Relaxed structures: MoReS3Se

A uniaxial stress strained a sheet of MoReS3Se along a shortest lattice vector. Positive strain is tensile. The atoms and the rest of the lattice relaxed, so that the only stress is the imposed one.

A sheet of MoReS3Se, relaxed in PBEsol (VASP):
6
Lattice="3.1099 0 0 0 5.5303 0 0 0 16.3099" pbc="T T F"
S 1.555 0.914 6.545
Se 0 3.708 6.512
Mo 0 0.129 8.182
Re 1.555 2.617 8.184
S 0 3.698 9.636
S 1.555 0.916 9.821

A sheet of MoReS3Se, -0.75% uniaxial strain along a shortest lattice vector, relaxed in PBEsol (VASP):
6
Lattice="3.0861 0 0 0 5.5412 0 0 0 16.3099" pbc="T T F"
S 1.543 0.917 6.538
Se 0 3.717 6.51
Mo 0 0.13 8.182
Re 1.543 2.616 8.185
S 0 3.707 9.638
S 1.543 0.919 9.827

A sheet of MoReS3Se, +0.75% uniaxial strain along a shortest lattice vector, relaxed in PBEsol (VASP):
6
Lattice="3.1328 0 0 0 5.5258 0 0 0 16.3099" pbc="T T F"
Se 0 3.705 6.517
S 1.566 0.913 6.55
Mo 0 0.131 8.181
Re 1.566 2.618 8.184
S 0 3.694 9.632
S 1.566 0.913 9.815

A sheet of MoReS3Se, +1.5% uniaxial strain along a shortest lattice vector, relaxed in PBEsol (VASP):
6
Lattice="3.1561 0 0 0 5.5184 0 0 0 16.3099" pbc="T T F"
Se 0 3.698 6.52
S 1.578 0.911 6.557
Mo 0 0.13 8.181
Re 1.578 2.62 8.184
S 0 3.687 9.629
S 1.578 0.911 9.808

A sheet of MoReS3Se, +1.5% uniaxial strain along a shortest lattice vector, other dimensions held, relaxed in PBEsol (VASP):
6
Lattice="3.1561 0 0 0 5.5337 0 0 0 16.3099" pbc="T T F"
Se 0 3.709 6.523
S 1.578 0.913 6.559
Mo 0 0.131 8.181
Re 1.578 2.625 8.184
S 0 3.698 9.626
S 1.578 0.914 9.806
